Relaxed structures: Ge2Te3

A uniaxial stress strained Ge2Te3 along [0001]. Positive strain is tensile. The atoms and the rest of the lattice relaxed, so that the only stress is the imposed one.

Ge2Te3 (P-31m), relaxed in r2SCAN+rVV10 (VASP):
{"group": "P-31m", "cell": {"a": 6.944, "c": 7.074}, "sites": [["Ge", "2c", "1/3", "2/3", 0], ["Ge", "2e", 0, 0, 0.1706], ["Te", "6k", 0, 0.3578, 0.2686]]}

Ge2Te3 (P-31m), relaxed in rev-vdW-DF2 (VASP):
{"group": "P-31m", "cell": {"a": 6.991, "c": 6.962}, "sites": [["Ge", "2c", "1/3", "2/3", 0], ["Ge", "2e", 0, 0, 0.1751], ["Te", "6k", 0, 0.359, 0.2778]]}

Ge2Te3 (P-31m), +0.5% uniaxial strain along [0001], relaxed in r2SCAN+rVV10 (VASP):
{"group": "P-31m", "cell": {"a": 6.939, "c": 7.11}, "sites": [["Ge", "2c", "1/3", "2/3", 0], ["Ge", "2e", 0, 0, 0.1698], ["Te", "6k", 0, 0.358, 0.2674]]}

Ge2Te3 (P-31m), +0.5% uniaxial strain along [0001], relaxed in rev-vdW-DF2 (VASP):
{"group": "P-31m", "cell": {"a": 6.983, "c": 6.997}, "sites": [["Ge", "2c", "1/3", "2/3", 0], ["Ge", "2e", 0, 0, 0.1744], ["Te", "6k", 0, 0.3593, 0.2768]]}

Ge2Te3 (P-31m), +1% uniaxial strain along [0001], relaxed in r2SCAN+rVV10 (VASP):
{"group": "P-31m", "cell": {"a": 6.935, "c": 7.146}, "sites": [["Ge", "2c", "1/3", "2/3", 0], ["Ge", "2e", 0, 0, 0.1691], ["Te", "6k", 0, 0.3581, 0.2664]]}

Ge2Te3 (P-31m), +1% uniaxial strain along [0001], relaxed in rev-vdW-DF2 (VASP):
{"group": "P-31m", "cell": {"a": 6.978, "c": 7.032}, "sites": [["Ge", "2c", "1/3", "2/3", 0], ["Ge", "2e", 0, 0, 0.1737], ["Te", "6k", 0, 0.3595, 0.2757]]}

Ge2Te3 (P-31m), +1.5% uniaxial strain along [0001], relaxed in r2SCAN+rVV10 (VASP):
{"group": "P-31m", "cell": {"a": 6.931, "c": 7.181}, "sites": [["Ge", "2c", "1/3", "2/3", 0], ["Ge", "2e", 0, 0, 0.1683], ["Te", "6k", 0, 0.3583, 0.2653]]}

Ge2Te3 (P-31m), +1.5% uniaxial strain along [0001], relaxed in rev-vdW-DF2 (VASP):
{"group": "P-31m", "cell": {"a": 6.973, "c": 7.067}, "sites": [["Ge", "2c", "1/3", "2/3", 0], ["Ge", "2e", 0, 0, 0.1731], ["Te", "6k", 0, 0.3598, 0.2747]]}

Ge2Te3 (P-31m), +1.5% uniaxial strain along [0001], other dimensions held, relaxed in r2SCAN+rVV10 (VASP):
{"group": "P-31m", "cell": {"a": 6.945, "c": 7.181}, "sites": [["Ge", "2c", "1/3", "2/3", 0], ["Ge", "2e", 0, 0, 0.1684], ["Te", "6k", 0, 0.3579, 0.2651]]}

Ge2Te3 (P-31m), +1.5% uniaxial strain along [0001], other dimensions held, relaxed in rev-vdW-DF2 (VASP):
{"group": "P-31m", "cell": {"a": 6.991, "c": 7.067}, "sites": [["Ge", "2c", "1/3", "2/3", 0], ["Ge", "2e", 0, 0, 0.1731], ["Te", "6k", 0, 0.3593, 0.2744]]}
